Crystal record: InGa2AuAs4 (Pmm2)

InGa2AuAs4 was built from InGa2AlAs4 (Pmm2; itself made from GaAs by substitution) by replacing Al by Au.

How was it computed?
Our DFT code relaxed the cell in r2SCAN, with our DFT code's soft PAW datasets, plane waves to 500 eV, Gaussian smearing of 0.1 eV. A copy was also relaxed with PBEsol (our DFT code) and the machine-learned potential MACE-MPA-0.

Computing times, on virtual CPUs of a shared AMD EPYC server
Method | k-points | One run
r2SCAN (our DFT code) | 10×10×4 | 4.4 min on 1 CPU
PBEsol (our DFT code) | 10×10×4 | 2.5 min on 1 CPU
r2SCAN+SOC (our DFT code) | 10×10×4 | 4.3 min on 6 CPUs
HSE06 (VASP) | 6×6×2 | not given
MACE-MPA-0 | n/a | under 1 s on 1 CPU
One run is the wall time to compute the 8-atom cell from scratch, at fixed geometry with those k-points, plus any analysis of its bands, orbitals and charges, which differs between methods.

The density of states is a broadened average over interpolated bands, and can be 20% or more from the value at the Fermi level itself.

Where are the atoms?
The crystal is orthorhombic (Pmm2). Its primitive cell in POSCAR format:
InGa2AuAs4
1.0
0 0 4.0531
-4.0613 0 0
0 -11.8632 0
Au Ga As In
1 2 4 1
Direct
0 0 0.4896
0 0 0.0097
0.5 0.5 0.247
0.5 0 0.3645
0 0.5 0.6146
0.5 0 0.8929
0 0.5 0.1282
0.5 0.5 0.7536

What does the calculation predict?
Property | r2SCAN | PBEsol | MACE-MPA-0
Formation energy (eV/atom) | −0.214 | −0.098 | −0.144
Volume per atom (Å³) | 24.41 | 24.19 | 25.63
Bulk modulus (GPa) | n/a | n/a | 56
Density of states at E_F (states/eV per atom) | 0.29 | 0.32 | n/a
Highest phonon at Γ (cm⁻¹) | 252 | 248 | 232

It has no band gap in r2SCAN. The tight-binding model GFN1-xTB has no result, as it failed a test of convergence.

What is known of its stability?
At 0 K, r2SCAN finds no imaginary vibration at the zone centre.